Relaxed structures: CoSi

In CoSi, every Co atom was replaced by Mn, Ni, Ru or Ir. Each began in the structure of CoSi, and the atoms and the lattice relaxed within its symmetry.

MnSi (Pm-3m), relaxed in PBE (VASP):
{"group": "Pm-3m", "cell": {"a": 2.796}, "sites": [["Mn", "1a", 0, 0, 0], ["Si", "1b", 0.5, 0.5, 0.5]]}

IrSi (Pm-3m), held on the lattice of CoSi, relaxed in PBE (VASP):
{"group": "Pm-3m", "cell": {"a": 2.785}, "sites": [["Ir", "1a", 0, 0, 0], ["Si", "1b", 0.5, 0.5, 0.5]]}
